Relaxed structures: Ti3MoSi4

Biaxial strain was applied to Ti3MoSi4 in the (010) plane. Positive strain is tensile. Indices refer to the conventional cell of the ordered crystal (Pmmm). The atoms and the rest of the lattice relaxed, so that the only stress is the imposed one.

Ti3MoSi4 (Pmmm), -0.75% biaxial strain in the (010) plane, relaxed in PBEsol:
{"group": "Pmmm", "cell": {"a": 3.466, "b": 4.344, "c": 7.456}, "sites": [["Mo", "1e", 0, 0.5, 0], ["Si", "2q", 0, 0, 0.2492], ["Si", "2t", 0.5, 0.5, 0.2519], ["Ti", "1b", 0.5, 0, 0], ["Ti", "1d", 0.5, 0, 0.5], ["Ti", "1g", 0, 0.5, 0.5]]}

Ti3MoSi4 (Pmmm), -1.5% biaxial strain in the (010) plane, relaxed in PBEsol:
{"group": "Pmmm", "cell": {"a": 3.44, "b": 4.39, "c": 7.399}, "sites": [["Mo", "1e", 0, 0.5, 0], ["Si", "2q", 0, 0, 0.2494], ["Si", "2t", 0.5, 0.5, 0.2521], ["Ti", "1b", 0.5, 0, 0], ["Ti", "1d", 0.5, 0, 0.5], ["Ti", "1g", 0, 0.5, 0.5]]}

Ti3MoSi4 (Pmmm), -2.25% biaxial strain in the (010) plane, relaxed in PBEsol:
{"group": "Pmmm", "cell": {"a": 3.413, "b": 4.433, "c": 7.343}, "sites": [["Mo", "1e", 0, 0.5, 0], ["Si", "2q", 0, 0, 0.2496], ["Si", "2t", 0.5, 0.5, 0.2524], ["Ti", "1b", 0.5, 0, 0], ["Ti", "1d", 0.5, 0, 0.5], ["Ti", "1g", 0, 0.5, 0.5]]}

Ti3MoSi4 (Pmmm), -2.25% biaxial strain in the (010) plane, other dimensions held, relaxed in PBEsol:
{"group": "Pmmm", "cell": {"a": 3.413, "b": 4.308, "c": 7.343}, "sites": [["Mo", "1e", 0, 0.5, 0], ["Si", "2q", 0, 0, 0.2496], ["Si", "2t", 0.5, 0.5, 0.2526], ["Ti", "1b", 0.5, 0, 0], ["Ti", "1d", 0.5, 0, 0.5], ["Ti", "1g", 0, 0.5, 0.5]]}
